Computed properties of NbZrTi2O8 (I-4m2)

This crystal was built from HfZrSi2O8 (I-4m2; itself made from HfSiO4 by substitution) by replacing Si by Ti, then replacing Hf by Nb.

We optimised the atoms and lattice with plane-wave PBEsol in VASP, keeping the symmetry. We then ran r2SCAN (VASP) on the result. For comparison we relaxed it with the machine-learned potential SevenNet-0.

Computing times, on virtual CPUs of a shared server
Method | k-points | One run
PBEsol (VASP) | 7×7×7 | 3.9 min on 8 CPUs
r2SCAN (VASP) | 7×7×7 | 4.5 min on 16 CPUs
SevenNet-0 | n/a | under 1 s on 1 CPU
One run is the wall time to compute the 12-atom cell from scratch, at fixed geometry with those k-points, plus any analysis of its bands, orbitals and charges, which differs between methods.

A machine-learned potential finds that this structure, once disturbed, distorts and gains at least 12 meV per atom. PBEsol often misses the gap of magnetic compounds like this one. The spins were started parallel, and another order may lie lower.

Formation energy (eV/atom): PBEsol gives −2.973, SevenNet-0 gives −2.872
Spin moment per atom (μB): PBEsol gives 0.06, r2SCAN gives 0.08
Volume per atom (Å³): PBEsol gives 11.88, SevenNet-0 gives 12.37
Bulk modulus (GPa): SevenNet-0 gives 172

It has no band gap in PBEsol, and the states at the Fermi level are mainly Nb d and Ti d.

At 0 K, SevenNet-0 finds no imaginary vibration at the zone centre.

The crystal is tetragonal (I-4m2). Its primitive cell in POSCAR format:
NbZrTi2O8
1.0
3.3559 3.3559 3.165
-3.3559 -3.3559 3.165
3.3559 -3.3559 -3.165
O Ti Zr Nb
8 2 1 1
Direct
0.3065 0.5038 0.1974
0.7352 0.0469 0.6883
0.3586 0.0469 0.3117
0.3065 0.1091 0.8026
0.4962 0.6935 0.8026
0.9531 0.2648 0.3117
0.9531 0.6414 0.6883
0.8909 0.6935 0.1974
0.75 0.25 0.5
0.5 0.5 0
0 0 0
0.25 0.75 0.5